Relaxed structures: Pd2Au3Ag

Biaxial strain was applied to Pd2Au3Ag in the (001) plane. Positive strain is tensile. Indices refer to the conventional cell of the ordered crystal (C2/m). On the hexagonal axes of the simpler crystal in which Pd and Ag aren't told apart, (001) is of the type {0001}. The atoms and the rest of the lattice relaxed, so that the only stress is the imposed one.

Pd2Au3Ag (C2/m), relaxed in vdW-DF2 (SIESTA):
{"group": "C2/m", "cell": {"a": 5.247, "b": 9.125, "c": 5.171, "beta": 109.4}, "sites": [["Ag", "2d", 0, 0.5, 0.5], ["Au", "2a", 0, 0, 0], ["Au", "4g", 0, 0.331, 0], ["Pd", "4h", 0, 0.166, 0.5]]}

Pd2Au3Ag (C2/m), -0.5% biaxial strain in the (001) plane, relaxed in r2SCAN (VASP):
{"group": "C2/m", "cell": {"a": 4.946, "b": 8.593, "c": 4.938, "beta": 109.24}, "sites": [["Ag", "2d", 0, 0.5, 0.5], ["Au", "2a", 0, 0, 0], ["Au", "4g", 0, 0.3316, 0], ["Pd", "4h", 0, 0.1662, 0.5]]}

Pd2Au3Ag (C2/m), -0.5% biaxial strain in the (001) plane, relaxed in PBEsol (VASP):
{"group": "C2/m", "cell": {"a": 4.887, "b": 8.492, "c": 4.886, "beta": 109.17}, "sites": [["Ag", "2d", 0, 0.5, 0.5], ["Au", "2a", 0, 0, 0], ["Au", "4g", 0, 0.3318, 0], ["Pd", "4h", 0, 0.1663, 0.5]]}

Pd2Au3Ag (C2/m), -0.5% biaxial strain in the (001) plane, relaxed in vdW-DF2 (SIESTA):
{"group": "C2/m", "cell": {"a": 5.218, "b": 9.086, "c": 5.191, "beta": 109.21}, "sites": [["Ag", "2d", 0, 0.5, 0.5], ["Au", "2a", 0, 0, 0], ["Au", "4g", 0, 0.3313, 0], ["Pd", "4h", 0, 0.1661, 0.5]]}

Pd2Au3Ag (C2/m), +0.5% biaxial strain in the (001) plane, relaxed in r2SCAN (VASP):
{"group": "C2/m", "cell": {"a": 4.996, "b": 8.679, "c": 4.898, "beta": 109.6}, "sites": [["Ag", "2d", 0, 0.5, 0.5], ["Au", "2a", 0, 0, 0], ["Au", "4g", 0, 0.3313, 0], ["Pd", "4h", 0, 0.1661, 0.5]]}

Pd2Au3Ag (C2/m), +0.5% biaxial strain in the (001) plane, relaxed in PBEsol (VASP):
{"group": "C2/m", "cell": {"a": 4.936, "b": 8.578, "c": 4.848, "beta": 109.52}, "sites": [["Ag", "2d", 0, 0.5, 0.5], ["Au", "2a", 0, 0, 0], ["Au", "4g", 0, 0.3316, 0], ["Pd", "4h", 0, 0.1663, 0.5]]}

Pd2Au3Ag (C2/m), +0.5% biaxial strain in the (001) plane, relaxed in vdW-DF2 (SIESTA):
{"group": "C2/m", "cell": {"a": 5.27, "b": 9.177, "c": 5.15, "beta": 109.56}, "sites": [["Ag", "2d", 0, 0.5, 0.5], ["Au", "2a", 0, 0, 0], ["Au", "4g", 0, 0.3309, 0], ["Pd", "4h", 0, 0.166, 0.5]]}

Pd2Au3Ag (C2/m), +1% biaxial strain in the (001) plane, relaxed in r2SCAN (VASP):
{"group": "C2/m", "cell": {"a": 5.021, "b": 8.723, "c": 4.878, "beta": 109.78}, "sites": [["Ag", "2d", 0, 0.5, 0.5], ["Au", "2a", 0, 0, 0], ["Au", "4g", 0, 0.3311, 0], ["Pd", "4h", 0, 0.1661, 0.5]]}

Pd2Au3Ag (C2/m), +1% biaxial strain in the (001) plane, relaxed in PBEsol (VASP):
{"group": "C2/m", "cell": {"a": 4.961, "b": 8.62, "c": 4.829, "beta": 109.7}, "sites": [["Ag", "2d", 0, 0.5, 0.5], ["Au", "2a", 0, 0, 0], ["Au", "4g", 0, 0.3314, 0], ["Pd", "4h", 0, 0.1662, 0.5]]}

Pd2Au3Ag (C2/m), +1% biaxial strain in the (001) plane, relaxed in vdW-DF2 (SIESTA):
{"group": "C2/m", "cell": {"a": 5.296, "b": 9.223, "c": 5.129, "beta": 109.74}, "sites": [["Ag", "2d", 0, 0.5, 0.5], ["Au", "2a", 0, 0, 0], ["Au", "4g", 0, 0.3309, 0], ["Pd", "4h", 0, 0.1661, 0.5]]}

Pd2Au3Ag (C2/m), +1% biaxial strain in the (001) plane, other dimensions held, relaxed in r2SCAN (VASP):
{"group": "C2/m", "cell": {"a": 5.021, "b": 8.723, "c": 4.923, "beta": 109.6}, "sites": [["Ag", "2d", 0, 0.5, 0.5], ["Au", "2a", 0, 0, 0], ["Au", "4g", 0, 0.3309, 0], ["Pd", "4h", 0, 0.166, 0.5]]}

Pd2Au3Ag (C2/m), +1% biaxial strain in the (001) plane, other dimensions held, relaxed in PBEsol (VASP):
{"group": "C2/m", "cell": {"a": 4.961, "b": 8.62, "c": 4.873, "beta": 109.52}, "sites": [["Ag", "2d", 0, 0.5, 0.5], ["Au", "2a", 0, 0, 0], ["Au", "4g", 0, 0.3314, 0], ["Pd", "4h", 0, 0.1662, 0.5]]}

Pd2Au3Ag (C2/m), +1% biaxial strain in the (001) plane, other dimensions held, relaxed in vdW-DF2 (SIESTA):
{"group": "C2/m", "cell": {"a": 5.296, "b": 9.223, "c": 5.174, "beta": 109.51}, "sites": [["Ag", "2d", 0, 0.5, 0.5], ["Au", "2a", 0, 0, 0], ["Au", "4g", 0, 0.3309, 0], ["Pd", "4h", 0, 0.166, 0.5]]}
